Relaxed structures: Sn2Ge3SSe4

One point defect at a time was put into Sn2Ge3SSe4: Ge vacancy (site 1 of 3); Ge vacancy (site 2 of 3); Ge vacancy (site 3 of 3). The perfect cell has 30 atoms. Its lattice was held, and the atoms relaxed.

Sn2Ge3SSe4 (Cm), relaxed in r2SCAN (doubtful: it relaxed to a cell whose proportions differ from the given one's by over 8%):
{"group": "Cm", "cell": {"a": 6.925, "b": 3.997, "c": 18.181, "beta": 97.28}, "sites": [["Ge", "2a", 0.0977, 0.5, 0.7945], ["Ge", "2a", 0.2936, 0.5, 0.3821], ["Ge", "2a", 0.3965, 0, 0.1919], ["S", "2a", 0.3032, 0, 0.9086], ["Se", "2a", 0.0011, 0.5, 0.5005], ["Se", "2a", 0.1033, 0, 0.3093], ["Se", "2a", 0.2061, 0.5, 0.1189], ["Se", "2a", 0.407, 0.5, 0.7215], ["Sn", "2a", 0.1962, 0, 0.5869], ["Sn", "2a", 0.4953, 0.5, 0.9858]]}

A neutral Ge vacancy (site 1 of 3) in Sn2Ge3SSe4 (Cm), 30-atom cell, relaxed in PBEsol:
29
Lattice="-5.9955 3.4615 0.0001 0.0019 6.9263 0 1.9986 -1.1539 -16.6779" pbc="T T T"
Sn 1.976 -1.141 -16.495
Sn -0.061 2.341 -16.52
Sn -2.056 5.809 -16.52
S -1.995 3.622 -15.01
S -4.133 6.843 -15.01
S 0.155 -0.089 -14.864
Ge -4.053 4.569 -13.376
Ge 0.014 4.69 -13.376
Se -4.029 2.326 -11.873
Se 0.119 2.31 -11.801
Se -1.939 5.669 -11.801
Sn 0.04 -0.023 -10.077
Sn -1.993 3.459 -10.062
Sn -3.99 6.923 -10.062
Se -3.96 4.609 -8.256
Se 0.026 4.589 -8.256
Se -1.921 1.109 -8.131
Ge -4.001 2.31 -6.553
Ge -0.082 2.291 -6.601
Ge -2.023 5.851 -6.601
Se 0.024 -0.014 -5.024
Se -1.981 3.417 -5.03
Se -3.948 6.933 -5.03
Ge -2.093 1.209 -3.418
Ge -4.053 4.618 -3.307
Ge -0.029 4.665 -3.307
Se -4.03 2.327 -1.933
Se 0.04 2.309 -1.765
Se -1.978 5.737 -1.765

A neutral Ge vacancy (site 1 of 3) in Sn2Ge3SSe4 (Cm), 30-atom cell, relaxed in r2SCAN (doubtful: it relaxed to a cell whose proportions differ from the given one's by over 8%):
29
Lattice="-5.9969 3.4623 -0.0008 -0.0003 6.9241 -0.0004 1.9972 -1.1531 -18.0338" pbc="T T T"
Sn -0.186 2.363 -17.974
Sn -2.139 5.904 -17.975
Sn 1.637 -0.945 -17.587
S 1.822 3.489 -16.677
S -2.111 3.602 -16.677
S 0.141 -0.081 -15.516
Ge -4.206 4.457 -14.118
Ge 0.034 4.875 -14.118
Se -4.036 2.33 -12.636
Se 0.162 2.088 -12.458
Se -1.728 5.739 -12.459
Sn 0.094 -0.054 -10.709
Sn -1.929 3.466 -10.748
Sn -3.967 6.862 -10.748
Se -3.947 4.562 -9.135
Se 0.072 4.599 -9.135
Se -1.774 1.024 -8.903
Ge -0.111 2.148 -7.102
Ge -1.916 5.947 -7.103
Ge -4.011 2.316 -7.037
Se 0.057 -0.033 -5.689
Se -2.003 3.279 -5.642
Se -3.842 7.019 -5.643
Ge -2.281 1.317 -3.883
Ge -0.072 4.532 -3.499
Ge -3.962 4.721 -3.5
Se -4.115 2.376 -2.392
Se -1.977 5.464 -2.032
Se -5.721 5.905 -2.032

A neutral Ge vacancy (site 2 of 3) in Sn2Ge3SSe4 (Cm), 30-atom cell, relaxed in PBEsol:
29
Lattice="-5.9955 3.4615 0.0001 0.0019 6.9263 0 1.9986 -1.1539 -16.6779" pbc="T T T"
Sn -3.964 2.289 -16.606
Sn -0.048 2.27 -16.605
Sn -1.988 5.833 -16.605
S -0.009 0.005 -15.022
S -1.987 3.387 -14.997
S -3.925 6.953 -14.997
Ge -2.072 1.196 -13.468
Ge -4.023 4.622 -13.356
Ge -0.017 4.638 -13.356
Se -4.045 2.336 -11.986
Se 0.041 2.33 -11.888
Se -1.995 5.726 -11.888
Sn -0.046 0.026 -9.871
Sn -2.031 3.461 -9.893
Sn -4.011 6.955 -9.893
Se -0.068 4.6 -8.283
Se -4.016 4.685 -8.283
Se -1.939 1.12 -8.162
Ge -0.033 2.281 -6.478
Ge -1.99 5.815 -6.478
Se -0.071 0.041 -5.025
Se -1.877 3.493 -4.981
Se -3.962 6.806 -4.981
Ge -1.917 1.107 -3.41
Ge -0.061 4.568 -3.398
Ge -3.984 4.695 -3.397
Se 0.02 2.296 -1.847
Se -1.977 5.761 -1.847
Se -3.947 2.279 -1.707

A neutral Ge vacancy (site 3 of 3) in Sn2Ge3SSe4 (Cm), 30-atom cell, relaxed in PBEsol:
29
Lattice="-5.9955 3.4615 0.0001 0.0019 6.9263 0 1.9986 -1.1539 -16.6779" pbc="T T T"
Sn -3.967 2.29 -16.659
Sn -0.017 2.325 -16.648
Sn -2.02 5.778 -16.648
S -1.992 3.504 -15.084
S -4.029 6.899 -15.084
S 0.124 -0.072 -14.882
Ge -4.078 4.563 -13.455
Ge 0.007 4.715 -13.455
Ge -1.966 1.135 -13.361
Se -3.957 2.284 -11.93
Se 0.003 2.272 -11.936
Se -1.964 5.788 -11.936
Sn -0.026 0.015 -9.968
Sn -2.001 3.457 -9.928
Sn -3.993 6.93 -9.928
Se -1.998 1.154 -8.316
Se -3.985 4.606 -8.235
Se 0.016 4.613 -8.235
Ge -4.057 2.342 -6.413
Ge 0.003 2.37 -6.44
Ge -2.049 5.739 -6.44
Se 0.052 -0.03 -4.983
Se -2.008 3.535 -5.036
Se -4.064 6.898 -5.036
Ge -4.042 4.592 -3.253
Ge 0 4.669 -3.253
Se 0.102 2.337 -1.752
Se -4.072 2.351 -1.847
Se -1.971 5.669 -1.752

A neutral Ge vacancy (site 3 of 3) in Sn2Ge3SSe4 (Cm), 30-atom cell, relaxed in r2SCAN (doubtful: it relaxed to a cell whose proportions differ from the given one's by over 8%):
29
Lattice="-5.9969 3.4623 -0.0008 -0.0003 6.9241 -0.0004 1.9972 -1.1531 -18.0338" pbc="T T T"
Sn -0.038 2.324 -17.98
Sn -2.032 5.795 -17.981
Sn 1.959 -1.131 -17.947
S -2.031 3.487 -16.638
S -4.035 6.94 -16.639
S 0.101 -0.058 -15.824
Ge -4.173 4.457 -14.35
Ge -1.793 1.035 -14.305
Ge 0.05 4.847 -14.35
Se 0.045 2.187 -12.895
Se -3.991 2.304 -12.908
Se -1.872 5.792 -12.895
Sn -0.016 0.009 -10.749
Sn -1.999 3.45 -10.634
Sn -3.988 6.931 -10.634
Se -1.974 1.14 -9.095
Se -3.994 4.607 -9.119
Se 0.01 4.617 -9.119
Ge -4.024 2.323 -6.876
Ge -0.026 2.336 -6.874
Ge -2.036 5.779 -6.874
Se -0.01 0.006 -5.582
Se -2.022 3.482 -5.568
Se -4.026 6.934 -5.568
Ge -4.027 4.617 -3.326
Ge -0.015 4.64 -3.326
Se -4.241 2.449 -2.006
Se 0.212 2.464 -1.976
Se -2.028 5.508 -1.976
